Computed properties of Hf3Co2RuB3 (Amm2)

This crystal was built from HfFeB (P-62m; itself made from TaFeB by substitution) by replacing Fe by Ru, then replacing 66.7% of the Ru by Co in an ordered pattern.

VASP relaxed the cell in PBEsol, with PBE PAW potentials (B, Co, Ru_pv, Hf_pv), a 520 eV cutoff, Gaussian smearing of 0.1 eV. That geometry also served for r2SCAN (VASP). A copy was also relaxed with the machine-learned potential SevenNet-0.

Computing times, on virtual CPUs of a shared server
Method | k-points | One run
PBEsol (VASP) | 6×6×10 | 2.4 min on 4 CPUs
r2SCAN (VASP) | 6×6×10 | 7.1 min on 6 CPUs
SevenNet-0 | n/a | under 1 s on 1 CPU
One run is the wall time to compute the 9-atom cell from scratch, at fixed geometry with those k-points, plus any analysis of its bands, orbitals and charges, which differs between methods.

The density of states is a broadened average over interpolated bands, and can be 20% or more from the value at the Fermi level itself. The properties listed below are for a state with no moment on Co. A review of the runs doubts the density of states, as the average over energy may be far from the value at the Fermi level itself, and can even change the other way.

The crystal is orthorhombic (Amm2). Its primitive cell in POSCAR format:
Hf3Co2RuB3
1.0
6.1453 0.0442 0
-3.0343 5.3441 0
0 0 3.2441
B Co Ru Hf
3 2 1 3
Direct
0.334 0.6689 0
0.6689 0.334 0
0.9891 0.9891 0.5
0.7604 0.9989 0
0.9989 0.7604 0
0.2363 0.2363 0
0.4171 0.0001 0.5
0.0001 0.4171 0.5
0.5952 0.5952 0.5

Property | Method and value
Formation energy (eV/atom) | PBEsol gives −0.737, SevenNet-0 gives −0.703
Volume per atom (Å³) | PBEsol gives 11.89, SevenNet-0 gives 12.25
Bulk modulus (GPa) | SevenNet-0 gives 211
Density of states within 0.4 eV of E_F (states/eV per atom) | PBEsol gives 0.40, r2SCAN gives 0.35

It has no band gap in PBEsol.

At 0 K, SevenNet-0 finds no imaginary vibration in a supercell of 18 atoms. Its PBEsol energy of mixing from HfRuB and HfCoB in the P-62m structure is +9 meV/atom.